Relaxed structures: Na2MnSiSe4

In Na2MnSiSe4, every Na atom was replaced by Li or Ag. Each began in the structure of Na2MnSiSe4, and the atoms and the lattice relaxed within its symmetry.

Na2MnSiSe4 (P-4), spin-polarized, relaxed in r2SCAN (VASP):
{"group": "P-4", "cell": {"a": 6.67, "c": 9.525}, "sites": [["Mn", "1b", 0, 0, 0.5], ["Mn", "1c", 0.5, 0.5, 0], ["Na", "1a", 0, 0, 0], ["Na", "1d", 0.5, 0.5, 0.5], ["Na", "2g", 0, 0.5, 0.2502], ["Se", "4h", 0.1867, 0.2777, 0.6235], ["Se", "4h", 0.2223, 0.6867, 0.8763], ["Si", "2g", 0, 0.5, 0.7499]]}

Li2MnSiSe4 (I-4), spin-polarized, relaxed in r2SCAN (VASP):
{"group": "I-4", "cell": {"a": 5.875, "c": 10.873}, "sites": [["Li", "2a", 0, 0, 0], ["Li", "2c", 0, 0.5, 0.25], ["Mn", "2b", 0, 0, 0.5], ["Se", "8g", 0.2254, 0.7269, 0.8691], ["Si", "2d", 0, 0.5, 0.75]]}

Li2MnSiSe4 (I-4), spin-polarized, relaxed in PBEsol (GPAW):
{"group": "I-4", "cell": {"a": 5.867, "c": 10.697}, "sites": [["Li", "2a", 0, 0, 0], ["Li", "2c", 0, 0.5, 0.25], ["Mn", "2b", 0, 0, 0.5], ["Se", "8g", 0.225, 0.27, 0.6289], ["Si", "2d", 0, 0.5, 0.75]]}

Ag2MnSiSe4 (I-4), spin-polarized, relaxed in PBEsol (GPAW):
{"group": "I-4", "cell": {"a": 5.853, "c": 11.137}, "sites": [["Ag", "2a", 0, 0, 0], ["Ag", "2c", 0, 0.5, 0.25], ["Mn", "2b", 0, 0, 0.5], ["Se", "8g", 0.2182, 0.2649, 0.6303], ["Si", "2d", 0, 0.5, 0.75]]}

Ag2MnSiSe4 (I-4), held on the lattice of Na2MnSiSe4, spin-polarized, relaxed in r2SCAN (VASP):
{"group": "I-4", "cell": {"a": 6.676, "c": 9.494}, "sites": [["Ag", "2a", 0, 0, 0], ["Ag", "2c", 0, 0.5, 0.25], ["Mn", "2b", 0, 0, 0.5], ["Se", "8g", 0.2027, 0.2802, 0.6251], ["Si", "2d", 0, 0.5, 0.75]]}

Ag2MnSiSe4 (started in I-4), held on the lattice of Na2MnSiSe4, spin-polarized, relaxed in PBEsol (GPAW) (doubtful: it relaxed to a cell whose proportions differ from the given one's by over 8%):
{"group": "P-4", "cell": {"a": 6.764, "c": 8.903}, "sites": [["Ag", "1a", 0, 0, 0], ["Ag", "1d", 0.5, 0.5, 0.5], ["Ag", "2g", 0, 0.5, 0.2501], ["Mn", "1b", 0, 0, 0.5], ["Mn", "1c", 0.5, 0.5, 0], ["Se", "4h", 0.2043, 0.2786, 0.6197], ["Se", "4h", 0.2214, 0.7043, 0.8803], ["Si", "2g", 0, 0.5, 0.75]]}
